Relaxed structures: Sn2Ge3Si7

One point defect at a time was put into Sn2Ge3Si7: Si vacancy (site 1 of 7); Si-on-Sn antisite (next to 4 Si). The perfect cell has 24 atoms. Its lattice was held, and the atoms relaxed.

A neutral Si vacancy (site 1 of 7) in Sn2Ge3Si7 (Pm), 24-atom cell, relaxed in r2SCAN:
23
Lattice="-5.6859 -4.0168 -0.0049 5.6859 -4.0168 0.0049 0.0103 -4.0168 12.0502" pbc="T T T"
Ge 2.889 -4.021 0.015
Si -0.203 -6.001 2.01
Sn -4.29 -4.021 1.954
Si -0.203 -2.04 2.01
Sn 1.465 -4.021 2.3
Si -2.798 -4.021 4.127
Ge 4.327 -6.071 4.165
Ge -1.358 -5.987 4.16
Si 3.006 -4.021 4.503
Si 1.435 -8.037 5.984
Ge -5.476 -6.103 6.143
Ge 0.209 -5.955 6.148
Sn -3.303 -8.037 7.248
Si -1.317 -6.197 8.004
Si 4.369 -5.861 8.009
Sn 2.953 -8.037 8.086
Si -4.412 -8.037 9.817
Si -0.019 -9.991 10.031
Si -0.019 -6.084 10.031
Si 1.37 -8.037 10.172
Ge -2.842 -8.037 11.744
Si -1.416 -10.024 11.988
Si -1.416 -6.051 11.988

A neutral Si vacancy (site 1 of 7) in Sn2Ge3Si7 (Pm), 24-atom cell, relaxed in PBEsol:
23
Lattice="-5.6674 -4.0108 -0.0039 5.6674 -4.0108 0.0039 0.0083 -4.0108 12.0283" pbc="T T T"
Ge 2.887 -4.015 0.018
Sn -4.27 -4.015 1.943
Si -0.2 -5.99 2.008
Si -0.2 -2.039 2.008
Sn 1.471 -4.015 2.307
Si -2.786 -4.015 4.119
Ge 4.321 -6.064 4.168
Ge -1.347 -5.976 4.164
Si 2.995 -4.015 4.51
Si 1.43 -8.025 5.974
Ge -5.446 -6.106 6.148
Ge 0.221 -5.934 6.152
Sn -3.381 -8.025 7.203
Si -1.328 -6.235 7.992
Si 4.34 -5.805 7.996
Sn 2.967 -8.025 8.069
Si -4.409 -8.025 9.785
Si -0.02 -9.97 10.008
Si -0.02 -6.081 10.008
Si 1.373 -8.025 10.15
Ge -2.834 -8.025 11.703
Si -1.408 -10.006 11.966
Si -1.408 -6.045 11.966

A neutral Si-on-Sn antisite (next to 4 Si) in Sn2Ge3Si7 (Pm), 24-atom cell, relaxed in r2SCAN:
24
Lattice="-5.6859 -4.0168 -0.0049 5.6859 -4.0168 0.0049 0.0103 -4.0168 12.0502" pbc="T T T"
Si -0.212 -6.025 1.969
Sn -4.311 -4.017 1.956
Si -0.212 -2.009 1.969
Sn 1.373 -4.017 2.065
Ge -1.469 -6.019 4.064
Ge 4.217 -6.031 4.069
Si -2.841 -4.017 4.087
Si 2.852 -4.017 4.198
Si 1.415 -8.034 5.941
Ge -5.623 -6.023 6.048
Ge 0.063 -6.028 6.053
Si 1.485 -4.017 6.121
Si -2.781 -8.034 8.049
Sn 2.899 -8.034 8.05
Si -1.315 -6.142 8.079
Si 4.371 -5.908 8.084
Si -4.255 -8.034 9.942
Si 0.056 -10.037 10.049
Si 0.056 -6.03 10.049
Si 1.363 -8.034 10.124
Ge -2.772 -8.034 11.851
Si -1.403 -10.049 11.959
Ge 2.905 -8.034 11.962
Si -1.403 -6.018 11.959

A neutral Si-on-Sn antisite (next to 4 Si) in Sn2Ge3Si7 (Pm), 24-atom cell, relaxed in PBEsol:
24
Lattice="-5.6674 -4.0108 -0.0039 5.6674 -4.0108 0.0039 0.0083 -4.0108 12.0283" pbc="T T T"
Sn -4.296 -4.011 1.947
Si -0.213 -6.016 1.965
Si -0.213 -2.006 1.965
Sn 1.369 -4.011 2.064
Ge -1.465 -6.011 4.058
Ge 4.202 -6.022 4.061
Si -2.833 -4.011 4.077
Si 2.841 -4.011 4.194
Si 1.409 -8.022 5.93
Ge -5.606 -6.015 6.041
Ge 0.062 -6.017 6.044
Si 1.478 -4.011 6.115
Si -2.773 -8.022 8.036
Sn 2.889 -8.022 8.036
Si -1.312 -6.135 8.067
Si 4.355 -5.897 8.071
Si -4.247 -8.022 9.92
Si 0.056 -10.024 10.031
Si 0.056 -6.019 10.031
Si 1.353 -8.022 10.106
Ge -2.762 -8.022 11.823
Si -1.398 -10.034 11.935
Ge 2.896 -8.022 11.94
Si -1.398 -6.009 11.935
